Computed properties of Ba2SmZrO6 (C2/m)

This crystal was built from Ba2YZrO6 (C2/m) by replacing Y by Sm.

How was it computed?
The DFT code relaxed the cell in PBEsol, with the DFT code's soft PAW datasets, plane waves to 420 eV, Gaussian smearing of 0.1 eV. A copy was also relaxed with the hybrid HSE06 and the machine-learned potential MACE-MPA-0.

Computing times, on virtual CPUs of a shared AMD EPYC server
Method | k-points | One run
PBEsol | 6×6×6 | 1.9 min on 1 CPU
HSE06 | 6×6×6 | 45 min on 16 CPUs
MACE-MPA-0 | n/a | under 1 s on 1 CPU
One run is the wall time to compute the 10-atom cell from scratch, at fixed geometry with those k-points, plus any analysis of its bands, orbitals and charges, which differs between methods.

PBEsol: Without U the 4f levels lie too near the Fermi level. HSE06: An open 4f shell can settle in one of several states, which need not be the lowest. Bulk Ba2SmZrO6 was computed with parallel spins. At its relaxed geometry under PBEsol, the lower of two antiparallel starts ends within 15 meV per magnetic atom, so the true order is left open.

Where are the atoms?
The crystal is monoclinic (C2/m). Its primitive cell in fractional coordinates:
a, b, c = 5.997, 5.997, 6.05 Å; α, β, γ = 120.15°, 120.15°, 59.98°
O 0.2569 0.2569 0.1943
O 0.7431 0.7431 0.8057
O 0.7782 0.2896 0.2914
O 0.2218 0.7104 0.7086
O 0.7104 0.2218 0.7086
O 0.2896 0.7782 0.2914
Sm 0 0 0
Zr 0.5 0.5 0.5
Ba 0.2493 0.2493 0.7447
Ba 0.7507 0.7507 0.2553

What does the calculation predict?
Method | Band gap (eV) | Formation energy (eV/atom) | Spin moment per atom (μB) | Volume per atom (Å³)
PBEsol | 0.23 | −3.070 | 0.40 | 15.35
HSE06 | 1.59 | n/a | 0.40 | 15.49
MACE-MPA-0 | n/a | −3.085 | n/a | 16.85

The PBEsol gap is so narrow that the bands may be crossed or inverted. r2SCAN in a DFT program has no result, as its electronic state failed the program's own checks.

What is known of its stability?
At 0 K, PBEsol finds no imaginary vibration at the zone centre.